Orthorhombic RbTmCoF6 from first principles

The starting structure is that of CsMgInF6 (Imma), with In replaced by Tm, Mg replaced by Co, and Cs replaced by Rb.

Method
VASP relaxed the atoms and the lattice in PBE+U, with PBE PAW potentials (F, Co, Rb_sv, Tm_3), a 520 eV cutoff, Gaussian smearing of 0.05 eV, U = 3.32 eV on Co d and 4×4×4 k-points along the computed cell's own vectors. r2SCAN was run once at that geometry, with no U, from the same starting spins. The spins are collinear and spin–orbit coupling is left out, so no moment has an orbital part. An atom's moment is the part within a sphere round it, so the atoms' moments needn't add up to the cell's. In a test, such moments on V to Ni lay typically 0.2 to 0.4 μB from measured ordered moments. In a test, a search of spin orders like the one below ended with antiparallel spins for three in four known antiferromagnets, and with parallel ones for seven in eight ferromagnets.

Computing times, on virtual CPUs of a shared server
Method | k-points | Work | Runs | Total CPU time
PBE+U (VASP) | 4×4×4 | 1 cell of 18 atoms, relaxed | 5 | 5 h
r2SCAN (VASP) | 4×4×4 | 1 cell of 18 atoms, fixed geometry | 1 | 1.9 h
A total includes any relaxation, mostly from another method's geometry, and further runs for band edges, spin states, other properties or references, whose cells and meshes can differ.

The 4f electrons of Tm are frozen in the core, as in Tm³⁺, so no computed moment includes theirs. By Hund's rules the free ion has 7 μB, from spin and orbit together, and a crystal's field can lower that. The PBE+U formation energy is against the pure elements, each relaxed by the same method but with no U on Co. It includes the fitted corrections of Wang et al. (2021) that the Materials Project uses: −0.462 eV for each F and −1.638 eV for each Co. In a test on known compounds, such values lay typically 0.05 eV per atom from measured enthalpies, and over 0.18 in one case of ten. It doesn't show whether the crystal is stable against other compounds.

Structure
The crystal is orthorhombic (Imma). Its 18-atom cell in fractional coordinates:
a, b, c = 7.839, 7.839, 7.839 Å; α, β, γ = 121.94°, 118.39°, 89.74°
F 0.5471 0.3275 0.6411
F 0.8135 0.6725 0.7195
F 0.4529 0.094 0.7805
F 0.1865 0.906 0.8589
F 0.4529 0.6725 0.3589
F 0.1865 0.3275 0.2805
F 0.5471 0.906 0.2195
F 0.8135 0.094 0.1411
F 0.825 0.075 0.75
F 0.175 0.925 0.25
F 0.5499 0.2999 0.25
F 0.4501 0.7001 0.75
Co 0.5 0 0
Co 0.5 0.5 0.5
Rb 0.8016 0.5516 0.25
Rb 0.1984 0.4484 0.75
Tm 0.5 0 0.5
Tm 0 0 0

Spin moments in μB, without the 4f electrons of Tm, in the same order of atoms:
PBE+U: −0.02 −0.02 0.02 0.02 −0.02 −0.02 0.02 0.02 0.00 0.00 0.00 0.00 2.79 −2.79 0.00 0.00 0.00 0.00
r2SCAN: −0.03 −0.03 0.03 0.03 −0.03 −0.03 0.03 0.03 0.00 0.00 0.00 0.00 2.76 −2.76 0.00 0.00 0.00 0.00

Results
Net spin moment of the 18-atom cell, without the 4f electrons of Tm: PBE+U gives 0.00 μB, r2SCAN gives 0.00 μB
Formation energy: PBE+U gives −3.453 eV/atom
Volume: PBE+U gives 18.85 Å³ per atom

In PBE+U the state given has antiparallel spins that cancel, and a gap at the computed k-points. Its spins started with sizes of 4 μB on Co. The crystal was first relaxed from a start with parallel spins, and one other pattern of signs was then tried at that geometry. That lay 10 meV per atom of Co below the first state, so it was relaxed in its turn and is the one given. The first had parallel spins, with a net moment of 6.00 μB for this cell. So small a difference leaves the true order open. The relaxation kept the symmetry of the atoms and their starting spins. Any distortions of under 0.02 Å were then averaged out.